Relaxed structures: MgCu2

In MgCu2, every Mg atom was replaced by Li, Zn or Cd. Each began in the structure of MgCu2, and the atoms and the lattice relaxed within its symmetry.

ZnCu2 (I4/mmm), unstable to distortion according to a learned potential, relaxed in PBE (GPAW):
{"group": "I4/mmm", "cell": {"a": 3.028, "c": 8.346}, "sites": [["Cu", "4e", 0, 0, 0.3319], ["Zn", "2a", 0, 0, 0]]}

ZnCu2 (I4/mmm), held on the lattice of MgCu2, relaxed in PBE (GPAW) (doubtful):
{"group": "I4/mmm", "cell": {"a": 3.122, "c": 8.872}, "sites": [["Cu", "4e", 0, 0, 0.3309], ["Zn", "2a", 0, 0, 0]]}
